Ba3Co2O6 (I4/mmm)

The starting structure is that of Sr3Fe2O6 (I4/mmm), with Fe replaced by Co, and Sr replaced by Ba.

VASP relaxed the atoms and the lattice in PBE+U, with PBE PAW potentials (O, Co, Ba_sv_GW), a 520 eV cutoff, Gaussian smearing of 0.05 eV, U = 3.32 eV on Co d and 4×4×4 k-points along the computed cell's own vectors. r2SCAN was run once at that geometry, with no U, from the same starting spins. The spins are collinear and spin–orbit coupling is left out, so no moment has an orbital part. An atom's moment is the part within a sphere round it, so the atoms' moments needn't add up to the cell's. In a test, such moments on V to Ni lay typically 0.2 to 0.4 μB from measured ordered moments. In a test, a search of spin orders like the one below ended with antiparallel spins for three in four known antiferromagnets, and with parallel ones for seven in eight ferromagnets.

Computing times, on virtual CPUs of a shared Intel Xeon server
Method | k-points | Work | Runs | Total CPU time
PBE+U (VASP) | 4×4×4 | 1 cell of 22 atoms, relaxed | 31 | 18 h
r2SCAN (VASP) | 4×4×4 | 1 cell of 22 atoms, fixed geometry | 1 | 93 min
A total includes any relaxation, mostly from another method's geometry, and further runs for band edges, spin states, other properties or references, whose cells and meshes can differ.

A machine-learned potential finds that the relaxed structure, once disturbed, distorts and gains about 58 meV per atom or more. The PBE+U formation energy is against the pure elements, each relaxed by the same method but with no U on Co. It includes the fitted corrections of Wang et al. (2021) that the Materials Project uses: −0.687 eV for each O and −1.638 eV for each Co. In a test on known compounds, such values lay typically 0.05 eV per atom from measured enthalpies, and over 0.18 in one case of ten. It doesn't show whether the crystal is stable against other compounds.

Property | Method and value
Net spin moment of the 22-atom cell | PBE+U gives 0.00 μB, r2SCAN gives 0.00 μB
Formation energy | PBE+U gives −2.270 eV/atom
Volume | PBE+U gives 15.81 Å³ per atom

In PBE+U the state given has antiparallel spins that cancel, and a gap at the computed k-points. Its spins started with sizes of 4 μB on Co. The cell was doubled to hold this order. The crystal was first relaxed from a start with parallel spins, and two other patterns of signs were then tried at that geometry. The lower lay 194 meV per atom of Co below the first state, so it was relaxed in its turn and is the one given. The first had parallel spins, with a net moment of 15.20 μB for this cell. An order that wasn't tried may lie lower. The same was done from low starting moments on Co, which ended 103 meV per atom higher, with no moment on Co. The relaxation kept the symmetry of the atoms and their starting spins. Any distortions of under 0.02 Å were then averaged out.

The crystal is tetragonal (I4/mmm). Its 22-atom cell in JSON:
{"lattice_angstrom": [[4.0364, 4.0364, 0.0], [-4.0364, 4.0364, 0.0], [-2.0182, 2.0182, 10.6751]], "species": ["O", "O", "O", "O", "O", "O", "O", "O", "O", "O", "O", "O", "Co", "Co", "Co", "Co", "Ba", "Ba", "Ba", "Ba", "Ba", "Ba"], "fractional": [[0.5, 0.6919, 0.6163], [0.5, 0.3081, 0.3837], [0.75, 0.8381, 0.8238], [0.25, 0.8381, 0.8238], [0.25, 0.1619, 0.1762], [0.75, 0.1619, 0.1762], [0.0, 0.1919, 0.6163], [0.0, 0.8081, 0.3837], [0.25, 0.3381, 0.8238], [0.75, 0.3381, 0.8238], [0.75, 0.6619, 0.1762], [0.25, 0.6619, 0.1762], [0.5, 0.607, 0.786], [0.5, 0.393, 0.214], [0.0, 0.107, 0.786], [0.0, 0.893, 0.214], [0.5, 0.8233, 0.3534], [0.5, 0.1767, 0.6466], [0.5, 0.0, 0.0], [0.0, 0.3233, 0.3534], [0.0, 0.6767, 0.6466], [0.0, 0.5, 0.0]]}

Spin moments in μB, in the same order of atoms:
PBE+U: 0.30 −0.30 0.00 0.00 0.00 0.00 −0.30 0.30 0.00 0.00 0.00 0.00 2.85 −2.85 −2.85 2.85 0.00 0.00 0.00 0.00 0.00 0.00
r2SCAN: 0.33 −0.33 0.00 0.00 0.00 0.00 −0.33 0.33 0.00 0.00 0.00 0.00 2.74 −2.74 −2.74 2.74 0.00 0.00 0.00 0.00 0.00 0.00